Relaxed structures: Li2PbGeS4

In Li2PbGeS4, one Ge atom in 4 was replaced by Al, Si or Sb. All runs used one cell of 32 atoms, in which the atoms and the lattice relaxed.

Li2PbGeS4 (I-42m), relaxed in r2SCAN (VASP):
{"group": "I-42m", "cell": {"a": 6.516, "c": 7.874}, "sites": [["Ge", "2b", 0, 0, 0.5], ["Li", "4d", 0, 0.5, 0.25], ["Pb", "2a", 0, 0, 0], ["S", "8i", 0.1971, 0.1971, 0.3388]]}

Al substituting for Ge in Li2PbGeS4 (I-42m), 1 in 4, relaxed in r2SCAN (VASP):
{"group": "I-4m2", "cell": {"a": 9.137, "c": 16.034}, "sites": [["Al", "2a", 0, 0, 0], ["Ge", "2b", 0, 0, 0.5], ["Ge", "2c", 0, 0.5, 0.25], ["Ge", "2d", 0, 0.5, 0.75], ["Li", "16j", 0.249, 0.2497, 0.6245], ["Pb", "4e", 0, 0, 0.235], ["Pb", "4f", 0, 0.5, 0.0129], ["S", "8i", 0, 0.1974, 0.083], ["S", "8i", 0, 0.2026, 0.576], ["S", "8i", 0, 0.2991, 0.3276], ["S", "8i", 0, 0.3033, 0.8303]]}

Al substituting for Ge in Li2PbGeS4 (I-42m), 1 in 4, relaxed in PBEsol (VASP):
{"group": "I-4m2", "cell": {"a": 9.124, "c": 15.513}, "sites": [["Al", "2a", 0, 0, 0], ["Ge", "2b", 0, 0, 0.5], ["Ge", "2c", 0, 0.5, 0.25], ["Ge", "2d", 0, 0.5, 0.75], ["Li", "16j", 0.2494, 0.2498, 0.3756], ["Pb", "4e", 0, 0, 0.2392], ["Pb", "4f", 0, 0.5, 0.0092], ["S", "8i", 0, 0.1996, 0.0846], ["S", "8i", 0, 0.2022, 0.5795], ["S", "8i", 0, 0.298, 0.33], ["S", "8i", 0, 0.3018, 0.8327]]}

Si substituting for Ge in Li2PbGeS4 (I-42m), 1 in 4, relaxed in r2SCAN (VASP):
{"group": "I-4m2", "cell": {"a": 9.196, "c": 15.695}, "sites": [["Ge", "2b", 0, 0, 0.5], ["Ge", "2c", 0, 0.5, 0.25], ["Ge", "2d", 0, 0.5, 0.75], ["Li", "16j", 0.2494, 0.2496, 0.8756], ["Pb", "4e", 0, 0, 0.2484], ["Pb", "4f", 0, 0.5, 0.5001], ["S", "8i", 0, 0.1902, 0.0777], ["S", "8i", 0, 0.1975, 0.5807], ["S", "8i", 0, 0.303, 0.331], ["S", "8i", 0, 0.303, 0.8309], ["Si", "2a", 0, 0, 0]]}

Si substituting for Ge in Li2PbGeS4 (I-42m), 1 in 4, relaxed in PBEsol (VASP):
{"group": "I-4m2", "cell": {"a": 9.172, "c": 15.306}, "sites": [["Ge", "2b", 0, 0, 0.5], ["Ge", "2c", 0, 0.5, 0.25], ["Ge", "2d", 0, 0.5, 0.75], ["Li", "16j", 0.2489, 0.2494, 0.124], ["Pb", "4e", 0, 0, 0.249], ["Pb", "4f", 0, 0.5, 0.5004], ["S", "8i", 0, 0.1915, 0.0795], ["S", "8i", 0, 0.1985, 0.5828], ["S", "8i", 0, 0.3019, 0.833], ["S", "8i", 0, 0.3019, 0.3331], ["Si", "2a", 0, 0, 0]]}

Sb substituting for Ge in Li2PbGeS4 (I-42m), 1 in 4, spin-polarized, relaxed in r2SCAN (VASP):
{"group": "I-4m2", "cell": {"a": 9.283, "c": 15.903}, "sites": [["Ge", "2b", 0, 0, 0.5], ["Ge", "2c", 0, 0.5, 0.25], ["Ge", "2d", 0, 0.5, 0.75], ["Li", "16j", 0.2478, 0.248, 0.6287], ["Pb", "4e", 0, 0, 0.2562], ["Pb", "4f", 0, 0.5, 0.0029], ["S", "8i", 0, 0.1956, 0.5804], ["S", "8i", 0, 0.2174, 0.0885], ["S", "8i", 0, 0.3015, 0.3286], ["S", "8i", 0, 0.3021, 0.8289], ["Sb", "2a", 0, 0, 0]]}

Sb substituting for Ge in Li2PbGeS4 (I-42m), 1 in 4, spin-polarized, relaxed in PBEsol (VASP):
{"group": "I-4m2", "cell": {"a": 9.258, "c": 15.442}, "sites": [["Ge", "2b", 0, 0, 0.5], ["Ge", "2c", 0, 0.5, 0.25], ["Ge", "2d", 0, 0.5, 0.75], ["Li", "16j", 0.247, 0.2487, 0.6292], ["Pb", "4e", 0, 0, 0.2548], ["Pb", "4f", 0, 0.5, 0.0038], ["S", "8i", 0, 0.1971, 0.5822], ["S", "8i", 0, 0.2176, 0.0918], ["S", "8i", 0, 0.3005, 0.331], ["S", "8i", 0, 0.3012, 0.8312], ["Sb", "2a", 0, 0, 0]]}
